Relaxed structures: CdSnZn2Te4

Films of CdSnZn2Te4 with (100) faces were cut to different thicknesses. Each has the bulk's composition, and bare surfaces. The in-plane lattice was held at the bulk's, and all atoms relaxed.

CdSnZn2Te4 (I-4), relaxed in r2SCAN+rVV10:
{"group": "I-4", "cell": {"a": 6.56, "c": 12.433}, "sites": [["Cd", "2d", 0, 0.5, 0.75], ["Sn", "2b", 0, 0, 0.5], ["Te", "8g", 0.2088, 0.7662, 0.1323], ["Zn", "2a", 0, 0, 0], ["Zn", "2c", 0, 0.5, 0.25]]}

The (100) surface of CdSnZn2Te4 (I-4), 9.8 Å film, relaxed in HSE06:
24
Lattice="12.7074 0 0 0 6.5821 0 0 0 22.5538" pbc="T T F"
Te 7.517 1.731 6.643
Te 4.527 5.114 6.577
Sn 2.472 3.274 7.472
Zn 6.462 3.724 7.79
Zn 8.88 0.786 8.534
Cd 3.44 6.373 8.776
Te 11.121 1.675 9.517
Te 4.373 2.267 9.519
Te 1.251 4.968 9.74
Te 7.901 5.068 9.67
Sn 6.008 0 11.277
Zn 11.98 0 11.277
Zn 2.616 3.291 11.277
Cd 9.643 3.291 11.277
Te 1.251 1.614 12.814
Te 7.901 1.514 12.883
Te 4.373 4.315 13.035
Te 11.121 4.907 13.037
Cd 3.44 0.209 13.778
Zn 8.88 5.796 14.02
Zn 6.462 2.858 14.764
Sn 2.472 3.308 15.082
Te 7.517 4.851 15.91
Te 4.527 1.468 15.977

The (100) surface of CdSnZn2Te4 (I-4), 9.8 Å film, relaxed in PBEsol:
24
Lattice="12.5063 0 0 0 6.51 0 0 0 22.5538" pbc="T T F"
Te 4.513 5.132 6.655
Te 7.307 1.647 6.771
Sn 2.451 3.264 7.521
Zn 6.345 3.687 7.884
Zn 8.723 0.783 8.644
Cd 3.412 6.308 8.873
Te 10.978 1.669 9.528
Te 4.343 2.287 9.564
Te 7.784 5.001 9.708
Te 1.196 4.934 9.779
Sn 5.843 0 11.277
Zn 11.831 0 11.277
Zn 2.558 3.255 11.277
Cd 9.486 3.255 11.277
Te 7.784 1.509 12.846
Te 1.196 1.576 12.774
Te 4.343 4.223 12.99
Te 10.978 4.841 13.026
Cd 3.412 0.202 13.68
Zn 8.723 5.727 13.909
Zn 6.345 2.823 14.67
Sn 2.451 3.246 15.033
Te 7.307 4.863 15.783
Te 4.513 1.378 15.899

The (100) surface of CdSnZn2Te4 (I-4), 9.8 Å film, relaxed in r2SCAN:
24
Lattice="12.576 0 0 0 6.5827 0 0 0 22.5538" pbc="T T F"
Te 4.489 5.131 6.571
Te 7.446 1.749 6.668
Sn 2.431 3.277 7.478
Zn 6.385 3.732 7.807
Zn 8.769 0.791 8.569
Cd 3.426 6.378 8.791
Te 11.017 1.665 9.516
Te 4.344 2.289 9.524
Te 7.816 5.071 9.666
Te 1.228 4.98 9.761
Sn 5.91 0 11.277
Zn 11.875 0 11.277
Zn 2.589 3.291 11.277
Cd 9.549 3.291 11.277
Te 1.228 1.603 12.793
Te 7.816 1.512 12.888
Te 4.344 4.294 13.03
Te 11.017 4.918 13.037
Cd 3.426 0.204 13.763
Zn 8.769 5.792 13.985
Zn 6.385 2.851 14.747
Sn 2.431 3.306 15.076
Te 7.446 4.833 15.886
Te 4.489 1.452 15.983

The (100) surface of CdSnZn2Te4 (I-4), 9.8 Å film, relaxed in r2SCAN+rVV10:
24
Lattice="12.4352 0 0 0 6.5595 0 0 0 22.5538" pbc="T T F"
Te 4.438 5.137 6.592
Te 7.332 1.724 6.696
Sn 2.396 3.263 7.492
Zn 6.312 3.726 7.832
Zn 8.673 0.793 8.591
Cd 3.395 6.366 8.823
Te 10.924 1.669 9.512
Te 4.311 2.302 9.539
Te 7.738 5.053 9.686
Te 1.195 4.967 9.766
Sn 5.82 0 11.277
Zn 11.754 0 11.277
Zn 2.545 3.28 11.277
Cd 9.461 3.28 11.277
Te 1.195 1.592 12.788
Te 7.738 1.506 12.868
Te 4.311 4.258 13.015
Te 10.924 4.891 13.042
Cd 3.395 0.193 13.731
Zn 8.673 5.767 13.963
Zn 6.312 2.833 14.722
Sn 2.396 3.297 15.062
Te 7.332 4.836 15.858
Te 4.438 1.423 15.961

The (100) surface of CdSnZn2Te4 (I-4), 13.0 Å film, relaxed in HSE06 (doubtful: the cells may differ in a second way, such as a distortion that only some of them made, so their differences needn't come from the stated change):
32
Lattice="12.7074 0 0 0 6.5821 0 0 0 25.8089" pbc="T T F"
Te 7.917 2.119 6.661
Te 3.548 3.638 7.024
Zn 5.724 2.327 7.849
Sn 0.637 3.602 7.877
Zn 9.115 0.832 8.474
Cd 3.73 5.487 9.07
Te 8.086 5.148 9.228
Te 11.473 1.673 9.566
Te 4.938 1.15 10.128
Te 1.424 4.566 10.439
Cd 9.837 3.7 10.866
Zn 12.558 0.084 11.441
Zn 3.161 2.551 11.628
Sn 6.986 6.152 11.757
Te 8.047 2.249 12.678
Te 4.479 4.45 12.881
Te 10.832 5.423 12.928
Te 1.693 1.042 13.131
Sn 0.632 3.721 14.052
Zn 9.515 0.74 14.181
Zn 6.204 3.207 14.368
Cd 3.484 6.173 14.943
Te 7.778 5.307 15.37
Te 11.292 2.141 15.681
Te 5.119 1.618 16.243
Te 1.732 4.725 16.58
Cd 10.083 4.386 16.739
Zn 2.762 2.459 17.334
Sn 6.991 6.271 17.931
Zn 12.078 0.964 17.96
Te 9.901 6.235 18.785
Te 1.563 1.172 19.148

The (100) surface of CdSnZn2Te4 (I-4), 13.0 Å film, relaxed in PBEsol (doubtful: the cells may differ in a second way, such as a distortion that only some of them made, so their differences needn't come from the stated change):
32
Lattice="12.5063 0 0 0 6.51 0 0 0 25.8089" pbc="T T F"
Te 7.826 2.131 6.827
Te 3.526 3.576 7.136
Sn 0.63 3.512 7.935
Zn 5.645 2.29 8.008
Zn 8.944 0.792 8.635
Te 7.921 5.02 9.241
Cd 3.693 5.379 9.208
Te 11.297 1.608 9.625
Te 4.888 1.114 10.232
Te 1.365 4.479 10.517
Cd 9.697 3.626 10.867
Zn 12.341 0.055 11.485
Zn 3.084 2.498 11.62
Sn 6.937 6.003 11.839
Te 7.889 2.224 12.653
Te 4.368 4.435 12.853
Te 10.621 5.33 12.956
Te 1.636 1.031 13.156
Sn 0.684 3.762 13.97
Zn 9.337 0.757 14.188
Zn 6.088 3.2 14.324
Cd 3.444 6.139 14.942
Te 7.618 5.286 15.292
Te 11.141 2.141 15.577
Te 5.044 1.647 16.184
Cd 9.946 4.386 16.601
Te 1.667 4.745 16.568
Zn 2.69 2.463 17.174
Zn 11.898 0.965 17.801
Sn 6.883 6.253 17.874
Te 9.779 6.189 18.673
Te 1.573 1.124 18.981

The (100) surface of CdSnZn2Te4 (I-4), 13.0 Å film, relaxed in r2SCAN (doubtful: the cells may differ in a second way, such as a distortion that only some of them made, so their differences needn't come from the stated change):
32
Lattice="12.576 0 0 0 6.5827 0 0 0 25.8089" pbc="T T F"
Te 7.855 2.062 6.663
Te 3.552 3.643 6.992
Sn 0.627 3.568 7.849
Zn 5.685 2.331 7.858
Zn 9.015 0.789 8.498
Cd 3.725 5.493 9.044
Te 7.974 5.111 9.208
Te 11.356 1.628 9.565
Te 4.874 1.188 10.12
Te 1.408 4.567 10.408
Cd 9.728 3.668 10.854
Zn 12.434 0.07 11.443
Zn 3.098 2.597 11.595
Sn 6.887 6.155 11.751
Te 7.971 2.239 12.708
Te 4.418 4.456 12.896
Te 10.706 5.418 12.913
Te 1.683 1.053 13.1
Sn 0.599 3.719 14.058
Zn 9.386 0.694 14.214
Zn 6.146 3.221 14.366
Cd 3.44 6.206 14.955
Te 7.696 5.307 15.401
Te 11.162 2.103 15.689
Te 5.068 1.663 16.244
Te 1.686 4.764 16.6
Cd 10.013 4.381 16.765
Zn 2.727 2.503 17.311
Zn 11.973 0.961 17.951
Sn 6.915 6.306 17.96
Te 9.84 6.231 18.817
Te 1.567 1.229 19.146

The (100) surface of CdSnZn2Te4 (I-4), 13.0 Å film, relaxed in r2SCAN+rVV10 (doubtful: the cells may differ in a second way, such as a distortion that only some of them made, so their differences needn't come from the stated change):
32
Lattice="12.4352 0 0 0 6.5595 0 0 0 25.8089" pbc="T T F"
Te 7.776 2.033 6.687
Te 3.501 3.62 7.03
Zn 5.626 2.311 7.908
Sn 0.584 3.573 7.867
Zn 8.9 0.739 8.521
Cd 3.706 5.456 9.087
Te 7.852 5.042 9.218
Te 11.249 1.575 9.558
Te 4.844 1.169 10.165
Te 1.381 4.532 10.435
Cd 9.641 3.611 10.831
Zn 12.302 0.054 11.459
Zn 3.061 2.573 11.587
Sn 6.846 6.081 11.794
Te 7.875 2.223 12.685
Te 4.338 4.455 12.908
Te 10.555 5.384 12.901
Te 1.657 1.057 13.124
Sn 0.628 3.758 14.015
Zn 9.279 0.707 14.222
Zn 6.085 3.226 14.35
Cd 3.423 6.228 14.978
Te 7.598 5.307 15.374
Te 11.062 2.111 15.644
Te 5.031 1.704 16.251
Te 1.634 4.797 16.59
Cd 9.923 4.383 16.722
Zn 2.682 2.541 17.288
Zn 11.844 0.968 17.9
Sn 6.802 6.266 17.942
Te 9.719 6.219 18.779
Te 1.559 1.247 19.122

The (100) surface of CdSnZn2Te4 (I-4), 16.3 Å film, relaxed in HSE06:
40
Lattice="12.7074 0 0 0 6.5821 0 0 0 29.064" pbc="T T F"
Te 4.542 5.417 6.523
Te 7.538 2 6.71
Sn 2.324 3.75 7.462
Zn 6.394 3.97 7.821
Zn 8.902 1.016 8.585
Cd 3.621 0.098 8.769
Te 11.156 2.043 9.43
Te 4.247 2.682 9.378
Te 7.845 5.324 9.728
Te 1.506 5.323 9.998
Zn 12.425 0.525 11.103
Cd 9.604 3.568 11.191
Sn 6.06 0.35 11.371
Zn 2.943 3.607 11.494
Te 11.076 5.47 12.691
Te 1.525 1.762 12.816
Te 8.057 1.755 13.063
Te 4.794 4.818 13.066
Cd 3.074 0 14.532
Zn 9.533 0 14.532
Zn 6.453 3.291 14.532
Sn 12.322 3.291 14.532
Te 4.794 1.765 15.998
Te 8.057 4.827 16.001
Te 1.525 4.82 16.248
Te 11.076 1.112 16.373
Zn 2.943 2.976 17.57
Sn 6.06 6.232 17.693
Cd 9.604 3.014 17.873
Zn 12.425 6.057 17.961
Te 1.506 1.259 19.066
Te 7.845 1.258 19.336
Te 11.156 4.539 19.634
Te 4.247 3.901 19.686
Cd 3.621 6.484 20.295
Zn 8.902 5.566 20.479
Zn 6.394 2.612 21.243
Sn 2.324 2.832 21.602
Te 7.538 4.582 22.354
Te 4.542 1.165 22.541

The (100) surface of CdSnZn2Te4 (I-4), 16.3 Å film, relaxed in PBEsol:
40
Lattice="12.5063 0 0 0 6.51 0 0 0 29.064" pbc="T T F"
Te 4.519 5.4 6.664
Te 7.299 1.882 6.896
Sn 2.29 3.713 7.582
Zn 6.295 3.934 7.964
Zn 8.773 1.009 8.723
Cd 3.598 0.083 8.929
Te 11.018 2.072 9.448
Te 4.212 2.671 9.508
Te 7.773 5.242 9.788
Te 1.456 5.264 10.097
Zn 12.238 0.574 11.13
Cd 9.463 3.494 11.268
Sn 5.957 0.355 11.38
Zn 2.88 3.57 11.583
Te 10.92 5.443 12.69
Te 1.455 1.761 12.862
Te 7.958 1.746 13.09
Te 4.712 4.766 13.104
Cd 2.989 0 14.532
Zn 9.398 0 14.532
Zn 6.355 3.255 14.532
Sn 12.011 3.255 14.532
Te 4.712 1.744 15.96
Te 7.958 4.764 15.974
Te 1.455 4.749 16.202
Te 10.92 1.067 16.374
Zn 2.88 2.94 17.481
Sn 5.957 6.155 17.684
Cd 9.463 3.016 17.796
Zn 12.238 5.936 17.934
Te 1.456 1.246 18.967
Te 7.773 1.268 19.276
Te 4.212 3.839 19.556
Te 11.018 4.438 19.616
Cd 3.598 6.427 20.135
Zn 8.773 5.501 20.341
Zn 6.295 2.576 21.1
Sn 2.29 2.797 21.482
Te 7.299 4.628 22.168
Te 4.519 1.11 22.4

The (100) surface of CdSnZn2Te4 (I-4), 16.3 Å film, relaxed in r2SCAN:
40
Lattice="12.576 0 0 0 6.5827 0 0 0 29.064" pbc="T T F"
Te 4.501 5.423 6.516
Te 7.459 2.02 6.739
Sn 2.288 3.741 7.485
Zn 6.318 3.986 7.839
Zn 8.794 1.032 8.621
Cd 3.623 0.099 8.78
Te 11.054 2.056 9.416
Te 4.225 2.69 9.408
Te 7.758 5.342 9.724
Te 1.485 5.345 10.009
Zn 12.302 0.563 11.106
Cd 9.509 3.576 11.191
Sn 5.98 0.363 11.399
Zn 2.903 3.622 11.498
Te 10.979 5.498 12.677
Te 1.489 1.793 12.82
Te 8.002 1.767 13.08
Te 4.738 4.805 13.081
Cd 3.014 0 14.532
Zn 9.457 0 14.532
Zn 6.398 3.291 14.532
Sn 12.127 3.291 14.532
Te 4.738 1.778 15.982
Te 8.002 4.816 15.984
Te 1.489 4.79 16.244
Te 10.979 1.085 16.387
Zn 2.903 2.96 17.566
Sn 5.98 6.219 17.665
Cd 9.509 3.007 17.873
Zn 12.302 6.02 17.958
Te 1.485 1.238 19.055
Te 7.758 1.241 19.34
Te 11.054 4.527 19.648
Te 4.225 3.893 19.656
Cd 3.623 6.484 20.284
Zn 8.794 5.551 20.443
Zn 6.318 2.597 21.225
Sn 2.288 2.842 21.579
Te 7.459 4.562 22.325
Te 4.501 1.16 22.548

The (100) surface of CdSnZn2Te4 (I-4), 16.3 Å film, relaxed in r2SCAN+rVV10:
40
Lattice="12.4352 0 0 0 6.5595 0 0 0 29.064" pbc="T T F"
Te 4.434 5.44 6.542
Te 7.331 2.032 6.791
Sn 2.243 3.749 7.55
Zn 6.238 4.023 7.885
Zn 8.69 1.07 8.663
Cd 3.619 0.141 8.816
Te 10.951 2.115 9.406
Te 4.194 2.724 9.472
Te 7.661 5.37 9.768
Te 1.482 5.375 10.049
Zn 12.172 0.627 11.103
Cd 9.41 3.598 11.207
Sn 5.891 0.407 11.454
Zn 2.865 3.647 11.549
Te 10.9 5.509 12.666
Te 1.441 1.832 12.854
Te 7.958 1.776 13.085
Te 4.696 4.804 13.121
Cd 2.931 0 14.532
Zn 9.387 0 14.532
Zn 6.356 3.28 14.532
Sn 11.896 3.28 14.532
Te 4.696 1.755 15.943
Te 7.958 4.784 15.979
Te 1.441 4.728 16.21
Te 10.9 1.05 16.398
Zn 2.865 2.912 17.515
Sn 5.891 6.153 17.609
Cd 9.41 2.962 17.857
Zn 12.172 5.933 17.961
Te 1.482 1.184 19.015
Te 7.661 1.19 19.296
Te 4.194 3.836 19.592
Te 10.951 4.445 19.658
Cd 3.619 6.419 20.248
Zn 8.69 5.489 20.401
Zn 6.238 2.536 21.179
Sn 2.243 2.811 21.514
Te 7.331 4.528 22.273
Te 4.434 1.12 22.522
